Computed properties of La2SeSHF (P3m1)

This crystal was built from La2Se2HF (P-6m2) by making a 1 + 1 superlattice of Se and S (0001) planes.

Method
The geometry is from r2SCAN (our DFT code, 500 eV cutoff) under symmetry constraints. Single-point runs followed with the hybrid HSE06 (VASP). Values from PBEsol (our DFT code) follow a separate relaxation.

Computing times, on virtual CPUs of a shared AMD EPYC server
Method | k-points | One run
r2SCAN (our DFT code) | 8×8×4 | 31 s on 1 CPU
PBEsol (our DFT code) | 8×8×4 | 23 s on 1 CPU
SCAN (VASP) | 8×8×4 | not given
DD-RSH-CAM (VASP) | 4×4×2 | not given
HSE06 (VASP) | 4×4×2 | not given
RPA@r2SCAN (VASP) | n/a | not given
One run is the wall time to compute the 6-atom cell from scratch, at fixed geometry with those k-points, plus any analysis of its bands, orbitals and charges, which differs between methods. One run of DD-RSH-CAM (VASP) leaves out the run for its permittivity. The RPA's time for a cell covers about twenty starts of its program, on the primitive cell and several k-meshes, which count as one run.

The formation energy's elemental references include the S8 molecule.

Structure
data_La2SeSHF
_symmetry_space_group_name_H-M 'P3m1'
_symmetry_Int_Tables_number 156
_cell_length_a 4.155
_cell_length_b 4.155
_cell_length_c 7.924
_cell_angle_alpha 90
_cell_angle_beta 90
_cell_angle_gamma 120
loop_
_atom_site_label
_atom_site_fract_x
_atom_site_fract_y
_atom_site_fract_z
H1 0 0 0.491
F1 0.3333 0.6667 0.0095
S1 0.6667 0.3333 0.2543
Se1 0.6667 0.3333 0.7449
La1 0 0 0.0089
La2 0.3333 0.6667 0.4913

Properties
Property | Method and value
Band gap (eV) | r2SCAN gives 2.32, HSE06 gives 2.79, PBEsol gives 1.71
Formation energy (eV/atom) | r2SCAN gives −2.600, PBEsol gives −2.343
Volume per atom (Å³) | r2SCAN gives 19.75, PBEsol gives 18.94
Mean static permittivity | r2SCAN gives 16.7, PBEsol gives 16.7
Bulk modulus (GPa) | PBEsol gives 87
Harmonic-mean electron mass (m_e) | r2SCAN gives 0.457, PBEsol gives 0.399

In r2SCAN the gap is indirect; the valence edge is mainly Se p, H s and S p; the conduction edge is mainly La d.

Stability
At 0 K, r2SCAN finds no imaginary vibration at the zone centre. The RPA's numerical error is about 5 meV per atom in a crystal with a clear gap and 15 in one without, or at times three times that, so it doesn't resolve smaller differences. In RPA@r2SCAN (VASP), at the r2SCAN geometry, this crystal's formation energy from the elements is −2.504 eV/atom.